Computed properties of HgPSe2 (R-3m)

This crystal was modelled from AuSbS2 (R-3m; itself made from MgO by substitution) by replacing Au by Hg, then replacing S by Se, then replacing Sb by P.

Method
The geometry is from PBE (VASP, 450 eV cutoff) under symmetry constraints. Values from the machine-learned potential PET-OMat-S follow a separate relaxation.

Computing times, on virtual CPUs of a shared server
Method | k-points | One run
PBE (VASP) | 10×10×10 | 74 s on 1 CPU
r2SCAN (VASP) | 10×10×10 | 5.5 min on 1 CPU
PET-OMat-S | n/a | under 1 s on 1 CPU
One run is the wall time to compute the 4-atom cell from scratch, at fixed geometry with those k-points, plus any analysis of its bands, orbitals and charges, which differs between methods.

A machine-learned potential finds that this structure, once disturbed, distorts and gains at least 95 meV per atom. The density of states is a broadened average over interpolated bands, and can be 20% or more from the value at the Fermi level itself. The formation energy's elemental references include orthorhombic P. The Fermi velocity is from interpolated bands, which at times puts it 10 to 20% too low.

Structure
The crystal is trigonal, R-3m (No. 166, hexagonal axes), with a = 3.859 Å, c = 20.806 Å. Its sites are Se 6c (0, 0, 0.2640); P 3a (0, 0, 0); Hg 3b (0, 0, 1/2).

Properties
Property | PBE | PET-OMat-S
Formation energy (eV/atom) | 0.104 | 0.078
Volume per atom (Å³) | 22.36 | 22.16
Bulk modulus (GPa) | n/a | 58
Density of states at E_F (states/eV per atom) | 0.51 | n/a
Mean Fermi velocity (10⁵ m/s) | 6.5 | n/a

It has no band gap in PBE, and the states at the Fermi level are mainly Se p and Hg s.

Stability
At 0 K, PET-OMat-S finds it unstable, with imaginary vibration in a supercell of 16 atoms (down to 96i cm⁻¹). In PBE it is unstable against its elements.